Crystal record: Al2PAs (P213)

Al2PAs was built from In2PAs (P213; itself made from GaAs by substitution) by replacing In by Al.

PBE: plane-wave DFT (VASP), gave the structure
HSEsol: hybrid DFT (VASP), at the PBE geometry
PET-OMAD-S: machine-learned potential, relaxed for itself

Computing times, on virtual CPUs of a shared server
Method | k-points | One run
PBE (VASP) | 4×4×4 | 60 s on 1 CPU
r2SCAN (VASP) | 4×4×4 | 3.6 min on 1 CPU
HSEsol (VASP) | 2×2×2 | 4 min on 1 CPU
PET-OMAD-S | n/a | under 1 s on 1 CPU
One run is the wall time to compute the 16-atom cell from scratch, at fixed geometry with those k-points, plus any analysis of its bands, orbitals and charges, which differs between methods.

The formation energy's elemental references include orthorhombic P. The hardness isn't simulated, but is estimated as 0.151 times the shear modulus, by Teter's empirical rule. In tests on known covalent crystals, that was typically within 20% of the measured hardness, and at times 50% off. It leaves out the hardening of real samples by alloying, dopants and other defects.

Property | PBE | HSEsol | PET-OMAD-S
Band gap (eV) | 0.70 | 1.30 | n/a
Formation energy (eV/atom) | −0.391 | n/a | −0.366
Volume per atom (Å³) | 20.30 | n/a | 19.76
Bulk modulus (GPa) | 72 | n/a | 74
Vickers hardness estimate (GPa) | 7.0 | n/a | 6.2

In PBE the gap is direct; the valence edge is mainly As p and P p.

At 0 K, PBE finds no imaginary vibration at the zone centre.

The crystal is cubic (P213). Its primitive cell in extended XYZ format, in Å:
16
Lattice="6.874 0 0 0 6.874 0 0 0 6.874" pbc="T T T"
P 0.959 0.959 0.959
P 2.478 5.915 4.396
P 4.396 2.478 5.915
P 5.915 4.396 2.478
As 5.889 5.889 5.889
As 4.422 0.985 2.452
As 2.452 4.422 0.985
As 0.985 2.452 4.422
Al 2.308 2.308 2.308
Al 1.129 4.566 5.745
Al 5.745 1.129 4.566
Al 4.566 5.745 1.129
Al 4.485 4.485 4.485
Al 5.826 2.389 1.048
Al 1.048 5.826 2.389
Al 2.389 1.048 5.826